Computed properties of Ba4SeTe3 (Pmmm)

Ba4SeTe3 was built from Pb4SeTe3 (Pmmm; itself made from PbTe by substitution) by replacing Pb by Ba.

The geometry is from r2SCAN (our DFT code, 500 eV cutoff) under symmetry constraints. Values from the hybrid HSE06 (our DFT code) follow a separate relaxation.

Computing times, on virtual CPUs of a shared AMD EPYC server
Method | k-points | One run
r2SCAN (our DFT code) | 6×4×3 | 83 s on 1 CPU
r2SCAN (VASP) | 6×4×3 | not given
r2SCAN+SOC (our DFT code) | 6×4×3 | 1.7 min on 2 CPUs
HSE06 (our DFT code) | 4×3×2 | 62 s on 2 CPUs
r2SCAN0+SOC (our DFT code) | 4×3×2 | 5.5 min on 16 CPUs
One run is the wall time to compute the 8-atom cell from scratch, at fixed geometry with those k-points, plus any analysis of its bands, orbitals and charges, which differs between methods. Semilocal runs correct the energies, forces and stresses of HSE06 (our DFT code) and r2SCAN0+SOC (our DFT code) for a coarse k-mesh, and a single run's time leaves them out.

Spin-orbit coupling is left out of the properties listed below, though the crystal holds Te. The HSE06 k-mesh is coarse, which can put its gap about 0.1 eV off.

Property | Method and value
Band gap (eV) | r2SCAN gives 2.01, HSE06 gives 2.36
Formation energy (eV/atom) | r2SCAN gives −2.173, HSE06 gives −2.096
Volume per atom (Å³) | r2SCAN gives 42.24, HSE06 gives 41.92

In r2SCAN the gap is direct; the valence edge is mainly Te p; the conduction edge is mainly Ba d. Local-orbital PBEsol in the program CP2K disagrees on the band gap, giving 1.38 eV. r2SCAN0 typically makes a semiconductor's gap 0.7 eV too wide. The hybrid r2SCAN0+SOC in our DFT code disagrees on the band gap, giving 2.97 eV.

At 0 K, PBEsol in our DFT code finds no imaginary vibration at the zone centre.

The crystal is orthorhombic (Pmmm). Its primitive cell in POSCAR format:
Ba4SeTe3
1.0
4.913 0 0
0 6.976 0
0 0 9.8588
Se Te Ba
1 3 4
Direct
0.5 0.5 0.5
0 0 0.7479
0 0 0.2521
0.5 0.5 0
0 0.5 0.7372
0.5 0 0.5
0 0.5 0.2628
0.5 0 0